Computed properties of GeSn4S2Te3 (I4mm)

This crystal was modelled from PbSn4S2Te3 (I4mm; itself made from PbSn4Te5 by substitution) by replacing Pb by Ge.

How was it computed?
Structure relaxed by r2SCAN in the program VASP. Also run on that structure: the hybrid HSEsol (VASP). Relaxed separately: PBEsol (VASP).

Computing times, on virtual CPUs of a shared Intel Xeon server
Method | k-points | One run
r2SCAN (VASP) | 7×7×7 | 4.9 min on 4 CPUs
PBEsol (VASP) | 7×7×7 | 4 min on 2 CPUs
rSCAN (VASP) | 7×7×7 | 22 min on 2 CPUs
HSEsol (VASP) | 4×4×4 | 3.9 min on 16 CPUs
One run is the wall time to compute the 10-atom cell from scratch, at fixed geometry with those k-points, plus any analysis of its bands, orbitals and charges, which differs between methods.

A machine-learned potential finds that this structure, once disturbed, distorts and gains at least 25 meV per atom. Spin-orbit coupling is left out of the properties listed below, though the crystal holds Te. The formation energy's elemental references include the S8 molecule.

Where are the atoms?
{"space_group": "I4mm (No. 107)", "abc_angstrom": [4.332, 4.332, 30.889], "angles": [90, 90, 90], "sites": [["S", "2a", 0, 0, 0.9064], ["S", "2a", 0, 0, 0.3083], ["Sn", "2a", 0, 0, 0.5944], ["Sn", "2a", 0, 0, 0.1996], ["Sn", "2a", 0, 0, 0.8035], ["Sn", "2a", 0, 0, 0.3941], ["Te", "2a", 0, 0, 0.4985], ["Te", "2a", 0, 0, 0.1032], ["Te", "2a", 0, 0, 0.7075], ["Ge", "2a", 0, 0, 0.9846]]}

What is known of its stability?
At 0 K, the machine-learned potential PET-MAD-S 1.6 finds it unstable, with imaginary vibration at the zone centre (down to 126i cm⁻¹).

What does the calculation predict?
Method | Band gap (eV) | Formation energy (eV/atom) | Volume per atom (Å³)
r2SCAN | 0.11 | −0.221 | 28.99
HSEsol | 0.25 | n/a | n/a
PBEsol | 0.00 | −0.265 | 27.43